Ga4PAsSb2 (I-42m)

Ga4PAsSb2 was modelled from B4PAsSb2 (I-42m; itself made from BP by substitution) by replacing B by Ga.

The geometry is from PBEsol (VASP, 520 eV cutoff) under symmetry constraints. Values from the machine-learned potential PET-OMat-S+D3(BJ) follow a separate relaxation.

Computing times, on virtual CPUs of a shared Intel Xeon server
Method | k-points | One run
PBEsol (VASP) | 6×6×6 | 3 min on 1 CPU
PET-OMat-S+D3(BJ) | n/a | under 1 s on 1 CPU
One run is the wall time to compute the 8-atom cell from scratch, at fixed geometry with those k-points, plus any analysis of its bands, orbitals and charges, which differs between methods.

The formation energy's elemental references include orthorhombic P. The hardness isn't simulated, but is estimated as 0.151 times the shear modulus, by Teter's empirical rule. In tests on known covalent crystals, that was typically within 20% of the measured hardness, and at times 50% off. It leaves out the hardening of real samples by alloying, dopants and other defects.

The crystal is tetragonal (I-42m). Its primitive cell in fractional coordinates:
a, b, c = 7.153, 7.153, 7.153 Å; α, β, γ = 131.91°, 131.91°, 70.37°
Ga 0.8566 0.3712 0
Ga 0.3712 0.8566 0
Ga 0.6288 0.6288 0.4854
Ga 0.1434 0.1434 0.5146
P 0.5 0.5 0
As 0 0 0
Sb 0.75 0.25 0.5
Sb 0.25 0.75 0.5

Ga has 1 As at 2.50, 1 P at 2.40 and 2 Sb at 2.60 Å.

At 0 K, PBEsol finds no imaginary vibration at the zone centre.

Formation energy (eV/atom): PBEsol gives −0.192, PET-OMat-S+D3(BJ) gives −0.171
Volume per atom (Å³): PBEsol gives 24.82, PET-OMat-S+D3(BJ) gives 25.06
Bulk modulus (GPa): PBEsol gives 61, PET-OMat-S+D3(BJ) gives 60
Vickers hardness estimate (GPa): PBEsol gives 5.6, PET-OMat-S+D3(BJ) gives 5.4
Shear modulus (GPa): PBEsol gives 37, PET-OMat-S+D3(BJ) gives 36
Debye temperature from elasticity (K): PBEsol gives 300, PET-OMat-S+D3(BJ) gives 296

It has no band gap in PBEsol.